Orthorhombic Hf3Zr from first principles

The starting structure is that of Hf (P6_3/mmc), with 1/4 of the Hf replaced by Zr in one ordered arrangement.

Structure relaxed by PBEsol in a DFT program. Relaxed separately: r2SCAN+SOC and the machine-learned potential PET-OMAD-S.

Computing times, on virtual CPUs of a shared Intel Xeon (Granite Rapids) server
Method | k-points | One run
PBEsol | 11×7×7 | 74 s on 2 CPUs
r2SCAN+SOC | 11×7×7 | 49 s on 16 CPUs
PET-OMAD-S | n/a | under 1 s on 1 CPU
One run is the wall time to compute the 4-atom cell from scratch, at fixed geometry with those k-points, plus any analysis of its bands, orbitals and charges, which differs between methods.

The density of states is a broadened average over interpolated bands, and can be 20% or more from the value at the Fermi level itself.

Property | Method and value
Formation energy (eV/atom) | PBEsol gives 0.000, r2SCAN+SOC gives 0.002, PET-OMAD-S gives 0.000
Bulk modulus (GPa) | PBEsol gives 110, PET-OMAD-S gives 95
Density of states within 0.4 eV of E_F (states/eV per atom) | PBEsol gives 0.93, r2SCAN+SOC gives 0.83
Shear modulus (GPa) | PBEsol gives 51, PET-OMAD-S gives 42

At 0 K, PBEsol finds no imaginary vibration at the zone centre.

The crystal is orthorhombic (Pmm2). Its primitive cell in extended XYZ format, in Å:
4
Lattice="3.1705 0 0 0 5.0243 0 0 0 5.4802" pbc="T T T"
Zr 1.585 2.512 1.823
Hf 0 0 0.912
Hf 1.585 0 3.666
Hf 0 2.512 4.56